Relaxed structures from a DFT study of Al on Ge's site in GeTe (R3m)

They can include metastable forms and reference structures, such as a clean host or a free molecule. Learned potentials proposed many of the starting structures, and made any amorphous part.

A periodic cell (AlGe24Te25, charge -1), relaxed in r2SCAN+rVV10:
50
Lattice="0 0 -10.8076 10.4285 6.0209 -3.6025 0 -12.0418 -3.6025" pbc="T T T"
Ge 8.333 -4.819 -14.497
Ge 10.408 -1.26 -14.496
Te 0.024 -9.66 -12.971
Te 2.1 -5.993 -12.952
Te 6.282 -6.005 -12.961
Te 8.36 -2.406 -12.953
Te 6.266 1.218 -12.95
Te 4.206 -2.41 -12.945
Te 8.355 4.818 -12.946
Ge 4.148 -7.234 -10.873
Ge 6.281 -3.656 -10.851
Ge 2.069 -3.623 -10.853
Ge 8.329 -0.013 -10.865
Ge 6.274 3.616 -10.901
Ge 10.422 3.601 -10.892
Ge 8.316 -7.235 -10.836
Ge 10.405 -3.615 -10.836
Ge 4.162 -0.013 -10.85
Te 2.108 -8.426 -9.355
Te 0.021 -4.828 -9.362
Te 4.2 -4.815 -9.358
Te 2.078 -1.18 -9.369
Te 4.201 2.418 -9.355
Te 8.373 2.417 -9.354
Te 8.402 -4.834 -9.289
Te 6.295 -1.211 -9.345
Ge 2.067 -6.032 -7.267
Ge 6.249 -6.045 -7.255
Ge 4.117 -2.405 -7.299
Ge 2.068 1.192 -7.283
Ge 6.245 1.182 -7.266
Ge 8.326 -2.429 -7.247
Ge 10.404 1.25 -7.247
Te 2.102 -3.605 -5.751
Te 6.263 -3.598 -5.755
Te 0.025 0.008 -5.76
Te 4.192 0.006 -5.754
Te 8.371 0.015 -5.754
Te 0.024 -7.198 -5.738
Te 4.188 -7.23 -5.746
Te 6.27 3.616 -5.74
Ge 4.15 -4.832 -3.666
Ge 6.236 -1.22 -3.664
Ge 8.321 2.41 -3.656
Al 10.416 6.013 -3.739
Ge 2.073 -8.44 -3.645
Ge 2.067 -1.219 -3.635
Ge 4.115 2.372 -3.644
Te 0.014 -2.348 -2.086
Te 2.081 1.197 -2.099

A periodic cell (AlGe24Te25, charge +1), relaxed in r2SCAN+rVV10 with forces of up to 0.11 eV/Å left:
50
Lattice="0 0 -10.8076 10.4285 6.0209 -3.6025 0 -12.0418 -3.6025" pbc="T T T"
Ge 8.299 -4.851 -14.453
Ge 10.398 -1.179 -14.444
Te 8.471 4.884 -13.083
Te 0.042 -9.651 -13.048
Te 2.097 -6.036 -12.968
Te 6.291 1.232 -12.981
Te 6.248 -6.028 -12.943
Te 4.199 -2.414 -12.947
Te 8.356 -2.423 -12.949
Ge 4.132 -7.251 -10.851
Ge 8.401 -7.19 -10.909
Ge 2.076 -3.615 -10.866
Ge 6.205 -3.606 -10.865
Ge 4.183 -0.005 -10.876
Ge 8.319 -0.014 -10.866
Ge 10.413 -3.61 -10.844
Ge 6.218 3.587 -10.823
Ge 10.373 3.59 -10.846
Te 2.085 -1.166 -9.442
Te 6.253 -1.194 -9.358
Te 2.077 -8.442 -9.322
Te 0.025 -4.816 -9.346
Te 4.176 -4.808 -9.345
Te 8.373 -4.834 -9.317
Te 4.187 2.415 -9.339
Te 8.331 2.396 -9.332
Te 10.42 6.01 -9.325
Ge 6.253 -5.996 -7.269
Ge 8.334 -2.421 -7.267
Ge 10.412 1.168 -7.256
Ge 2.082 -6.018 -7.247
Ge 4.173 -2.451 -7.242
Ge 2.066 1.192 -7.227
Ge 6.219 1.181 -7.247
Te 4.215 -7.217 -5.775
Te 0.014 -7.204 -5.742
Te 2.082 -3.6 -5.742
Te 6.276 -3.597 -5.743
Te 4.159 -0.009 -5.723
Te 8.36 -0.01 -5.744
Te 6.245 3.603 -5.723
Ge 4.342 2.505 -3.811
Al 0.066 -11.983 -3.724
Ge 2.09 -8.416 -3.687
Ge 4.145 -4.829 -3.67
Ge 8.361 2.388 -3.669
Ge 2.072 -1.213 -3.641
Ge 6.258 -1.209 -3.644
Te 0.003 -2.384 -2.119
Te 1.925 1.109 -2.013

A periodic cell (AlGe24Te25, net moment 1 μB), relaxed in r2SCAN+rVV10:
50
Lattice="0 0 -10.8076 10.4285 6.0209 -3.6025 0 -12.0418 -3.6025" pbc="T T T"
Ge 8.326 -4.844 -14.472
Ge 10.401 -1.22 -14.466
Te 0.037 -9.668 -13.024
Te 2.1 -6.022 -12.964
Te 6.276 -6.016 -12.962
Te 8.362 -2.417 -12.95
Te 6.27 1.21 -12.958
Te 8.393 4.837 -13.005
Te 4.206 -2.417 -12.943
Ge 4.143 -7.253 -10.852
Ge 2.063 -3.621 -10.864
Ge 4.174 -0.007 -10.874
Ge 8.322 -0.013 -10.866
Ge 6.239 3.595 -10.859
Ge 10.397 3.601 -10.868
Ge 6.246 -3.632 -10.847
Ge 10.409 -3.623 -10.835
Te 0.019 -4.825 -9.358
Te 2.08 -1.167 -9.422
Te 6.272 -1.201 -9.355
Te 4.201 2.418 -9.351
Te 8.361 2.415 -9.352
Te 2.098 -8.434 -9.336
Te 4.188 -4.808 -9.349
Te 8.403 -4.844 -9.288
Ge 2.067 -6.027 -7.255
Ge 6.235 -6.04 -7.267
Ge 4.151 -2.439 -7.264
Ge 8.33 -2.443 -7.262
Ge 2.059 1.182 -7.253
Ge 6.229 1.18 -7.248
Ge 10.41 1.196 -7.245
Ge 8.312 4.795 -7.245
Te 4.188 -7.229 -5.755
Te 6.266 -3.605 -5.753
Te 0.019 -7.199 -5.732
Te 2.093 -3.6 -5.748
Te 0.012 -0.001 -5.743
Te 4.181 -0.002 -5.738
Te 8.369 -0.004 -5.746
Te 6.255 3.605 -5.73
Ge 2.084 -8.437 -3.675
Ge 4.152 -4.84 -3.668
Ge 6.245 -1.229 -3.652
Ge 4.142 2.383 -3.659
Ge 8.321 2.386 -3.667
Al 10.423 6.011 -3.703
Ge 2.069 -1.224 -3.637
Te 0.01 -2.352 -2.089
Te 2.052 1.176 -2.096

A periodic cell (AlGe24Te25, charge +1), relaxed in r2SCAN+rVV10:
50
Lattice="0 0 -10.8076 10.4285 6.0209 -3.6025 0 -12.0418 -3.6025" pbc="T T T"
Ge 8.308 -4.859 -14.456
Ge 10.395 -1.182 -14.449
Te 0.051 -9.662 -13.067
Te 8.45 4.875 -13.058
Te 2.106 -6.031 -12.973
Te 6.282 1.215 -12.959
Te 6.266 -6.022 -12.946
Te 4.208 -2.413 -12.944
Te 8.367 -2.416 -12.945
Ge 4.147 -7.261 -10.853
Ge 2.062 -3.612 -10.872
Ge 6.202 -3.598 -10.874
Ge 10.407 -3.618 -10.854
Ge 4.187 -0.003 -10.895
Ge 8.312 -0.011 -10.877
Ge 10.371 3.598 -10.853
Ge 6.223 3.589 -10.829
Te 2.084 -1.151 -9.468
Te 0.022 -4.809 -9.352
Te 6.262 -1.187 -9.366
Te 2.09 -8.434 -9.314
Te 4.186 -4.8 -9.347
Te 8.408 -4.841 -9.286
Te 4.198 2.421 -9.349
Te 8.348 2.411 -9.338
Ge 6.23 -6.024 -7.274
Ge 8.333 -2.441 -7.269
Ge 6.22 1.192 -7.25
Ge 10.416 1.153 -7.267
Ge 8.323 4.805 -7.263
Ge 2.071 -6.024 -7.247
Ge 4.17 -2.454 -7.249
Ge 2.059 1.188 -7.217
Te 4.197 -7.214 -5.757
Te 0.018 -7.193 -5.737
Te 2.091 -3.591 -5.741
Te 6.277 -3.602 -5.748
Te 0.004 -0.002 -5.721
Te 4.175 0 -5.717
Te 8.372 -0.006 -5.744
Te 6.241 3.6 -5.72
Al 0.024 -12.025 -3.738
Ge 2.093 -8.42 -3.695
Ge 4.147 -4.841 -3.679
Ge 2.067 -1.218 -3.655
Ge 4.195 2.418 -3.689
Ge 8.328 2.38 -3.673
Ge 6.249 -1.219 -3.645
Te 0.014 -2.347 -2.089
Te 2.012 1.158 -2.08

A periodic cell (AlGe49Te50, charge -1), relaxed in r2SCAN+rVV10:
100
Lattice="10.4285 -6.0209 -7.205 0 12.0418 -7.205 10.4285 6.0209 7.205" pbc="T T T"
Ge 10.431 3.57 -10.849
Ge 8.345 7.173 -10.839
Ge 12.516 7.172 -10.842
Te 10.426 -1.141 -9.359
Te 8.344 2.469 -9.371
Te 12.507 2.471 -9.371
Te 6.252 6.078 -9.362
Te 10.427 6.088 -9.357
Te 14.595 6.081 -9.365
Te 4.169 9.687 -9.353
Te 8.342 9.689 -9.362
Te 12.508 9.688 -9.364
Te 16.679 9.685 -9.351
Ge 10.43 1.161 -7.227
Ge 8.339 4.76 -7.23
Ge 12.522 4.761 -7.233
Ge 6.265 8.374 -7.223
Ge 10.431 8.407 -7.213
Ge 14.592 8.374 -7.226
Ge 4.16 11.976 -7.221
Ge 8.352 11.985 -7.224
Ge 12.51 11.984 -7.227
Ge 16.698 11.978 -7.224
Te 10.425 -3.587 -5.811
Te 10.426 3.673 -5.754
Te 8.344 7.28 -5.75
Te 12.505 7.28 -5.752
Te 2.058 10.911 -5.791
Te 18.794 10.914 -5.792
Te 8.336 0.068 -5.748
Te 12.516 0.071 -5.749
Te 6.247 3.664 -5.748
Te 14.605 3.664 -5.75
Te 4.176 7.281 -5.744
Te 16.671 7.28 -5.745
Te 6.263 10.889 -5.746
Te 10.428 10.915 -5.72
Te 14.586 10.887 -5.746
Ge 10.432 -1.287 -3.656
Ge 6.259 -1.255 -3.623
Ge 14.603 -1.256 -3.624
Ge 4.133 2.338 -3.615
Ge 16.726 2.337 -3.617
Ge 8.342 2.355 -3.626
Ge 12.52 2.352 -3.628
Ge 2.09 5.971 -3.629
Ge 6.251 5.971 -3.633
Ge 10.431 5.977 -3.614
Ge 14.607 5.965 -3.633
Ge 18.766 5.97 -3.63
Ge 4.169 9.585 -3.649
Ge 8.335 9.582 -3.622
Ge 12.525 9.582 -3.622
Ge 16.692 9.584 -3.648
Ge 6.262 13.186 -3.625
Ge 10.43 13.236 -3.607
Ge 14.596 13.184 -3.625
Te 10.425 1.249 -2.166
Te 6.244 1.266 -2.164
Te 14.607 1.266 -2.166
Te 4.164 4.869 -2.157
Te 16.682 4.866 -2.155
Te 6.247 8.487 -2.155
Te 14.604 8.484 -2.155
Te 8.346 12.099 -2.155
Te 12.5 12.097 -2.155
Te 2.034 1.236 -2.092
Te 18.813 1.234 -2.092
Te 8.337 4.881 -2.149
Te 12.511 4.877 -2.15
Te 10.423 8.493 -2.145
Te 10.426 15.768 -2.068
Ge 10.429 3.547 -0.04
Ge 2.092 3.563 -0.027
Ge 6.26 3.556 -0.029
Ge 14.599 3.556 -0.028
Ge 18.768 3.564 -0.029
Ge 4.178 7.171 -0.031
Ge 8.349 7.17 -0.025
Ge 12.508 7.166 -0.027
Ge 16.686 7.169 -0.031
Ge 6.262 10.784 -0.029
Ge 10.428 10.773 -0.019
Ge 14.596 10.782 -0.026
Ge 8.345 14.415 -0.01
Ge 12.515 14.415 -0.01
Te 4.173 2.46 1.447
Te 8.339 2.459 1.448
Te 12.509 2.458 1.448
Te 16.675 2.462 1.45
Te 6.254 6.078 1.451
Te 10.423 6.073 1.451
Te 14.597 6.08 1.45
Te 8.331 9.691 1.452
Te 12.516 9.685 1.453
Te 10.425 13.299 1.456
Ge 8.352 4.762 3.614
Ge 12.506 4.764 3.612
Ge 10.428 8.375 3.599
Al 10.43 6.003 7.044

A periodic cell (AlGe49Te50, charge +1), relaxed in r2SCAN+rVV10:
100
Lattice="10.4285 -6.0209 -7.205 0 12.0418 -7.205 10.4285 6.0209 7.205" pbc="T T T"
Ge 10.461 3.583 -10.9
Ge 8.373 7.193 -10.878
Ge 12.548 7.188 -10.872
Te 10.46 -1.117 -9.41
Te 8.367 2.488 -9.415
Te 12.546 2.487 -9.422
Te 6.279 6.09 -9.402
Te 10.449 6.097 -9.394
Te 14.629 6.088 -9.401
Te 4.21 9.713 -9.408
Te 8.366 9.705 -9.39
Te 12.543 9.699 -9.391
Te 16.702 9.703 -9.407
Ge 10.465 1.157 -7.296
Ge 8.388 4.775 -7.258
Ge 12.56 4.777 -7.277
Ge 6.288 8.389 -7.29
Ge 10.472 8.364 -7.272
Ge 14.652 8.397 -7.288
Ge 8.387 12.001 -7.249
Ge 12.561 12.002 -7.249
Te 10.46 -3.57 -5.908
Te 2.08 10.941 -5.88
Te 18.89 10.966 -5.917
Te 8.379 0.053 -5.816
Te 12.536 0.057 -5.812
Te 6.245 3.663 -5.765
Te 10.461 3.679 -5.802
Te 14.647 3.68 -5.79
Te 4.183 7.311 -5.813
Te 8.364 7.283 -5.8
Te 12.559 7.29 -5.799
Te 16.739 7.319 -5.818
Te 6.272 10.906 -5.794
Te 10.46 10.903 -5.768
Te 14.662 10.91 -5.798
Ge 14.627 -1.256 -3.675
Ge 6.304 -1.246 -3.678
Ge 4.297 2.401 -3.674
Ge 8.409 2.384 -3.663
Ge 12.557 2.381 -3.66
Ge 16.682 2.38 -3.658
Ge 2.125 5.99 -3.68
Ge 6.314 5.993 -3.658
Ge 10.471 5.988 -3.684
Ge 14.633 5.992 -3.661
Ge 18.817 6.001 -3.677
Ge 4.24 9.601 -3.672
Ge 8.393 9.597 -3.665
Ge 12.549 9.594 -3.665
Ge 16.692 9.602 -3.669
Ge 6.285 13.207 -3.679
Ge 10.465 13.173 -3.682
Ge 14.64 13.213 -3.675
Ge 10.466 -1.188 -3.626
Te 18.851 1.243 -2.168
Te 6.306 1.288 -2.191
Te 10.47 1.281 -2.179
Te 14.625 1.274 -2.182
Te 4.208 4.879 -2.201
Te 8.384 4.886 -2.205
Te 12.548 4.889 -2.206
Te 16.715 4.885 -2.201
Te 6.286 8.498 -2.186
Te 10.464 8.495 -2.19
Te 14.639 8.498 -2.183
Te 8.369 12.109 -2.204
Te 12.545 12.113 -2.203
Te 10.451 15.783 -2.168
Te 1.982 1.212 -2.124
Ge 4.239 -0.03 -0.094
Ge 16.713 -0.026 -0.103
Al 0.104 0.063 -0.129
Ge 2.148 3.604 -0.096
Ge 6.289 3.583 -0.062
Ge 14.643 3.581 -0.071
Ge 18.784 3.596 -0.102
Ge 4.209 7.2 -0.061
Ge 8.373 7.194 -0.055
Ge 12.543 7.188 -0.055
Ge 16.709 7.185 -0.059
Ge 6.312 10.807 -0.061
Ge 10.461 10.799 -0.085
Ge 14.612 10.797 -0.053
Ge 8.41 14.426 -0.086
Ge 12.539 14.419 -0.083
Ge 10.466 3.58 -0.039
Te 4.207 2.49 1.407
Te 8.371 2.484 1.418
Te 12.551 2.483 1.413
Te 16.713 2.489 1.403
Te 6.285 6.102 1.419
Te 10.454 6.093 1.419
Te 14.617 6.094 1.42
Te 8.385 9.701 1.409
Te 12.517 9.695 1.412
Te 10.461 13.314 1.409
Ge 8.369 4.772 3.527
Ge 12.547 4.775 3.531
Ge 10.447 8.392 3.522

A periodic cell (AlGe49Te50, net moment 1 μB), relaxed in r2SCAN+rVV10:
100
Lattice="10.4285 -6.0209 -7.205 0 12.0418 -7.205 10.4285 6.0209 7.205" pbc="T T T"
Ge 10.435 3.582 -10.866
Ge 8.35 7.178 -10.851
Ge 12.522 7.177 -10.852
Te 10.431 -1.139 -9.375
Te 8.345 2.475 -9.383
Te 12.516 2.472 -9.386
Te 6.259 6.078 -9.372
Te 10.43 6.088 -9.371
Te 14.603 6.079 -9.374
Te 4.18 9.689 -9.371
Te 8.346 9.689 -9.364
Te 12.518 9.688 -9.363
Te 16.682 9.688 -9.369
Ge 4.187 11.991 -7.252
Ge 16.682 11.991 -7.254
Ge 10.437 1.146 -7.25
Ge 8.351 4.763 -7.247
Ge 12.524 4.759 -7.246
Ge 6.269 8.38 -7.24
Ge 10.436 8.382 -7.231
Ge 14.604 8.379 -7.24
Ge 8.351 11.992 -7.226
Ge 12.525 11.993 -7.229
Te 10.429 -3.592 -5.851
Te 8.349 0.046 -5.774
Te 12.513 0.045 -5.773
Te 6.258 3.661 -5.77
Te 10.431 3.663 -5.776
Te 14.609 3.661 -5.765
Te 4.168 7.291 -5.773
Te 8.346 7.277 -5.763
Te 12.517 7.276 -5.765
Te 16.693 7.289 -5.774
Te 2.054 10.917 -5.824
Te 6.253 10.895 -5.76
Te 14.608 10.895 -5.762
Te 18.804 10.919 -5.825
Te 10.434 10.906 -5.741
Ge 6.271 -1.258 -3.636
Ge 14.604 -1.258 -3.636
Ge 10.438 -1.234 -3.62
Ge 16.703 2.349 -3.624
Ge 4.172 2.352 -3.63
Ge 8.347 2.357 -3.635
Ge 12.522 2.358 -3.636
Ge 2.094 5.974 -3.644
Ge 6.266 5.964 -3.639
Ge 10.435 5.966 -3.643
Ge 14.611 5.968 -3.639
Ge 18.778 5.976 -3.644
Ge 4.198 9.584 -3.642
Ge 8.351 9.58 -3.635
Ge 12.522 9.579 -3.635
Ge 16.673 9.585 -3.64
Ge 6.267 13.191 -3.64
Ge 10.437 13.204 -3.629
Ge 14.607 13.191 -3.642
Te 6.256 1.263 -2.162
Te 10.429 1.256 -2.166
Te 14.603 1.264 -2.165
Te 4.171 4.87 -2.169
Te 8.344 4.867 -2.17
Te 12.52 4.867 -2.173
Te 16.693 4.866 -2.169
Te 6.252 8.478 -2.161
Te 10.43 8.48 -2.166
Te 14.607 8.481 -2.158
Te 8.349 12.098 -2.166
Te 12.514 12.096 -2.167
Te 2.044 1.233 -2.125
Te 18.826 1.231 -2.117
Te 10.43 15.78 -2.11
Ge 2.106 3.568 -0.053
Ge 18.764 3.569 -0.053
Ge 6.263 3.564 -0.032
Ge 10.437 3.562 -0.028
Ge 14.611 3.561 -0.035
Ge 4.179 7.174 -0.035
Ge 8.349 7.173 -0.029
Ge 12.522 7.173 -0.029
Ge 16.695 7.175 -0.036
Ge 6.271 10.782 -0.033
Ge 10.438 10.78 -0.036
Ge 14.604 10.783 -0.032
Ge 8.359 14.405 -0.043
Ge 12.513 14.406 -0.045
Te 4.176 2.466 1.437
Te 8.344 2.471 1.442
Te 12.52 2.468 1.439
Te 16.685 2.465 1.434
Te 6.258 6.083 1.444
Te 10.43 6.074 1.448
Te 14.605 6.081 1.444
Te 8.35 9.684 1.443
Te 12.513 9.683 1.444
Te 10.43 13.302 1.438
Ge 8.352 4.768 3.581
Ge 12.522 4.766 3.579
Ge 10.437 8.375 3.572
Al 10.431 6.006 7.134

A periodic cell (AlGe49Te50, charge -1), relaxed in r2SCAN+rVV10:
100
Lattice="10.4285 -6.0209 -7.205 0 12.0418 -7.205 10.4285 6.0209 7.205" pbc="T T T"
Ge 10.427 3.618 -10.839
Ge 8.345 7.22 -10.842
Ge 12.51 7.22 -10.839
Te 10.428 -1.198 -9.36
Te 8.344 2.413 -9.368
Te 12.511 2.414 -9.368
Te 6.259 6.023 -9.37
Te 10.427 6.021 -9.371
Te 14.597 6.023 -9.368
Te 4.173 9.634 -9.359
Te 8.342 9.628 -9.372
Te 12.513 9.628 -9.372
Te 16.682 9.634 -9.359
Ge 8.353 -2.413 -7.215
Ge 10.428 1.219 -7.216
Ge 8.33 4.816 -7.221
Ge 12.524 4.816 -7.22
Ge 2.086 8.443 -7.213
Ge 6.262 8.426 -7.218
Ge 10.427 8.441 -7.223
Ge 14.59 8.427 -7.218
Te 10.428 -3.642 -5.8
Te 8.343 0.014 -5.754
Te 12.512 0.014 -5.753
Te 6.244 3.612 -5.753
Te 10.428 3.627 -5.756
Te 14.61 3.612 -5.751
Te 4.179 7.224 -5.754
Te 8.346 7.228 -5.757
Te 12.507 7.227 -5.757
Te 16.675 7.226 -5.755
Te 6.264 10.834 -5.754
Te 14.591 10.836 -5.754
Te 2.059 10.856 -5.798
Te 10.427 10.853 -5.755
Te 18.796 10.856 -5.798
Ge 10.426 -1.229 -3.651
Ge 6.257 -1.2 -3.619
Ge 14.598 -1.201 -3.619
Ge 4.128 2.387 -3.61
Ge 8.34 2.398 -3.624
Ge 12.514 2.398 -3.623
Ge 16.726 2.387 -3.61
Ge 2.088 6.024 -3.619
Ge 6.247 6.029 -3.621
Ge 10.427 6.025 -3.603
Ge 14.607 6.029 -3.62
Ge 18.766 6.022 -3.619
Ge 4.153 9.645 -3.645
Ge 8.334 9.645 -3.62
Ge 12.521 9.645 -3.62
Ge 16.701 9.645 -3.646
Ge 6.258 13.245 -3.619
Ge 14.597 13.245 -3.62
Ge 10.427 13.294 -3.613
Te 6.246 1.211 -2.165
Te 10.427 1.193 -2.17
Te 14.609 1.211 -2.164
Te 4.17 4.81 -2.165
Te 8.338 4.817 -2.154
Te 12.517 4.817 -2.154
Te 16.684 4.809 -2.164
Te 6.246 8.44 -2.164
Te 10.428 8.439 -2.152
Te 14.61 8.441 -2.165
Te 8.35 12.053 -2.163
Te 12.505 12.053 -2.164
Te 2.037 1.18 -2.088
Te 18.818 1.18 -2.089
Te 10.428 15.712 -2.09
Ge 4.16 -0.008 -0.009
Ge 8.341 0.003 -0.024
Ge 12.512 0.002 -0.024
Ge 16.694 -0.007 -0.009
Ge 2.074 3.608 -0.01
Ge 6.258 3.616 -0.016
Ge 10.427 3.614 -0.03
Ge 14.596 3.615 -0.016
Ge 4.172 7.227 -0.021
Ge 8.343 7.225 -0.026
Ge 12.512 7.225 -0.027
Ge 16.682 7.227 -0.021
Ge 6.257 10.838 -0.021
Ge 10.427 10.837 -0.012
Ge 14.597 10.838 -0.022
Ge 8.341 14.464 -0.009
Te 4.17 2.412 1.448
Te 8.345 2.409 1.445
Te 12.509 2.408 1.445
Te 16.686 2.412 1.447
Te 6.255 6.03 1.447
Te 10.428 6.022 1.44
Te 14.599 6.029 1.447
Te 8.337 9.635 1.45
Te 12.518 9.635 1.449
Te 10.428 13.252 1.45
Ge 8.346 4.821 3.609
Ge 12.509 4.821 3.609
Ge 10.427 8.428 3.608
Al 10.427 6.018 7.049

A periodic cell (AlGe49Te50, charge +1), relaxed in r2SCAN+rVV10:
100
Lattice="10.4285 -6.0209 -7.205 0 12.0418 -7.205 10.4285 6.0209 7.205" pbc="T T T"
Ge 10.458 3.631 -10.881
Ge 12.537 7.25 -10.88
Ge 8.383 7.252 -10.878
Te 10.462 -1.178 -9.411
Te 8.374 2.43 -9.405
Te 12.548 2.434 -9.406
Te 6.296 6.042 -9.409
Te 10.458 6.044 -9.4
Te 14.629 6.039 -9.414
Te 4.211 9.654 -9.412
Te 8.378 9.665 -9.403
Te 12.542 9.66 -9.406
Te 16.71 9.653 -9.413
Ge 10.461 1.2 -7.28
Ge 8.378 4.834 -7.262
Ge 12.547 4.836 -7.267
Ge 10.461 8.443 -7.265
Ge 6.281 8.45 -7.279
Ge 14.644 8.455 -7.277
Te 10.463 -3.678 -5.914
Te 2.09 10.88 -5.883
Te 18.862 10.895 -5.9
Te 8.382 -0.01 -5.811
Te 12.543 -0.002 -5.811
Te 6.273 3.623 -5.784
Te 10.46 3.623 -5.815
Te 14.64 3.629 -5.795
Te 8.37 7.247 -5.811
Te 12.551 7.248 -5.814
Te 4.193 7.259 -5.806
Te 16.736 7.265 -5.81
Te 6.275 10.861 -5.809
Te 10.462 10.889 -5.772
Te 14.659 10.863 -5.812
Ge 6.295 -1.186 -3.669
Ge 14.627 -1.19 -3.671
Ge 10.462 -1.147 -3.657
Ge 8.386 2.441 -3.663
Ge 12.554 2.436 -3.66
Ge 16.697 2.445 -3.662
Ge 4.247 2.452 -3.67
Ge 2.115 6.045 -3.668
Ge 6.305 6.041 -3.664
Ge 10.47 6.037 -3.674
Ge 14.629 6.041 -3.661
Ge 18.81 6.046 -3.666
Ge 4.229 9.637 -3.658
Ge 8.378 9.639 -3.662
Ge 12.552 9.636 -3.661
Ge 16.702 9.64 -3.661
Ge 10.465 13.211 -3.668
Ge 6.285 13.262 -3.672
Ge 14.648 13.264 -3.67
Te 6.291 1.232 -2.208
Te 10.465 1.23 -2.186
Te 14.636 1.228 -2.205
Te 18.848 1.197 -2.178
Te 4.21 4.833 -2.204
Te 8.385 4.839 -2.199
Te 12.55 4.835 -2.201
Te 16.717 4.839 -2.2
Te 6.292 8.444 -2.19
Te 10.463 8.446 -2.204
Te 14.644 8.449 -2.192
Te 8.382 12.053 -2.207
Te 12.547 12.055 -2.206
Te 2.039 1.18 -2.15
Te 10.459 15.788 -2.142
Ge 4.227 0.029 -0.079
Ge 16.716 0.034 -0.081
Ge 2.137 3.633 -0.08
Ge 6.293 3.631 -0.059
Ge 14.637 3.627 -0.06
Ge 18.79 3.628 -0.085
Ge 4.208 7.243 -0.051
Ge 12.55 7.249 -0.053
Ge 8.376 7.253 -0.05
Ge 6.294 10.86 -0.056
Ge 10.463 10.86 -0.064
Ge 14.626 10.856 -0.051
Ge 8.389 14.461 -0.083
Ge 12.547 14.451 -0.081
Ge 8.374 0.033 -0.043
Ge 12.558 0.033 -0.046
Ge 10.465 3.642 -0.04
Ge 16.715 7.231 -0.047
Te 4.213 2.432 1.401
Te 8.383 2.443 1.41
Te 12.547 2.437 1.409
Te 16.716 2.433 1.402
Te 6.298 6.041 1.406
Te 10.463 6.048 1.401
Te 14.626 6.03 1.403
Te 8.376 9.657 1.401
Te 12.54 9.654 1.402
Te 10.463 13.256 1.398
Ge 8.362 4.84 3.531
Ge 12.555 4.837 3.534
Ge 10.454 8.449 3.532
Al 10.502 6.002 7.071

A periodic cell (AlGe49Te50, net moment 1 μB), relaxed in r2SCAN+rVV10:
100
Lattice="10.4285 -6.0209 -7.205 0 12.0418 -7.205 10.4285 6.0209 7.205" pbc="T T T"
Ge 10.431 3.62 -10.854
Ge 8.355 7.228 -10.851
Ge 12.509 7.231 -10.849
Te 10.435 -1.194 -9.375
Te 8.348 2.417 -9.377
Te 12.519 2.421 -9.378
Te 6.265 6.023 -9.383
Te 10.434 6.023 -9.378
Te 14.6 6.022 -9.38
Te 4.178 9.637 -9.376
Te 8.35 9.64 -9.379
Te 12.516 9.638 -9.377
Te 16.688 9.638 -9.378
Ge 10.433 1.203 -7.238
Ge 8.341 4.817 -7.233
Ge 12.528 4.817 -7.232
Ge 6.262 8.433 -7.239
Ge 10.435 8.438 -7.234
Ge 14.605 8.434 -7.239
Te 10.436 -3.662 -5.841
Te 8.353 -0.007 -5.773
Te 12.515 -0.005 -5.773
Te 6.253 3.61 -5.764
Te 10.434 3.617 -5.774
Te 14.615 3.61 -5.763
Te 4.175 7.233 -5.776
Te 8.349 7.228 -5.774
Te 12.522 7.229 -5.774
Te 16.693 7.235 -5.774
Te 6.256 10.842 -5.773
Te 14.613 10.843 -5.772
Te 2.057 10.861 -5.835
Te 10.434 10.858 -5.758
Te 18.81 10.859 -5.836
Ge 6.264 -1.203 -3.633
Ge 10.434 -1.188 -3.634
Ge 14.601 -1.203 -3.633
Ge 4.164 2.403 -3.618
Ge 8.345 2.411 -3.632
Ge 12.522 2.413 -3.632
Ge 16.707 2.405 -3.62
Ge 2.092 6.028 -3.634
Ge 6.261 6.023 -3.636
Ge 10.434 6.024 -3.63
Ge 14.606 6.024 -3.633
Ge 18.776 6.027 -3.632
Ge 4.186 9.632 -3.639
Ge 8.345 9.636 -3.633
Ge 12.52 9.632 -3.633
Ge 16.681 9.632 -3.636
Ge 6.257 13.247 -3.635
Ge 14.609 13.247 -3.634
Ge 10.434 13.264 -3.622
Te 6.258 1.208 -2.172
Te 10.434 1.203 -2.166
Te 14.613 1.21 -2.172
Te 4.176 4.816 -2.172
Te 8.346 4.82 -2.169
Te 12.522 4.82 -2.17
Te 16.69 4.817 -2.172
Te 6.26 8.433 -2.165
Te 10.433 8.434 -2.169
Te 14.609 8.431 -2.165
Te 8.353 12.049 -2.172
Te 12.514 12.047 -2.175
Te 2.045 1.179 -2.121
Te 18.823 1.178 -2.124
Te 10.436 15.726 -2.115
Ge 4.183 0.006 -0.036
Ge 8.346 0.012 -0.023
Ge 12.52 0.01 -0.024
Ge 16.685 0.006 -0.037
Ge 2.097 3.612 -0.04
Ge 6.26 3.616 -0.026
Ge 10.434 3.623 -0.026
Ge 14.602 3.619 -0.027
Ge 18.771 3.608 -0.042
Ge 4.175 7.225 -0.026
Ge 8.352 7.23 -0.026
Ge 12.518 7.23 -0.029
Ge 16.692 7.224 -0.025
Ge 6.262 10.843 -0.028
Ge 10.435 10.839 -0.029
Ge 14.606 10.841 -0.028
Ge 8.35 14.446 -0.036
Ge 12.519 14.444 -0.038
Te 4.178 2.41 1.434
Te 8.352 2.42 1.437
Te 12.516 2.417 1.437
Te 16.686 2.413 1.431
Te 6.266 6.029 1.435
Te 10.436 6.026 1.43
Te 14.601 6.029 1.437
Te 8.347 9.637 1.432
Te 12.522 9.635 1.433
Te 10.435 13.24 1.429
Ge 8.349 4.824 3.58
Ge 12.52 4.825 3.579
Ge 10.434 8.43 3.579
Al 10.433 6.006 7.117
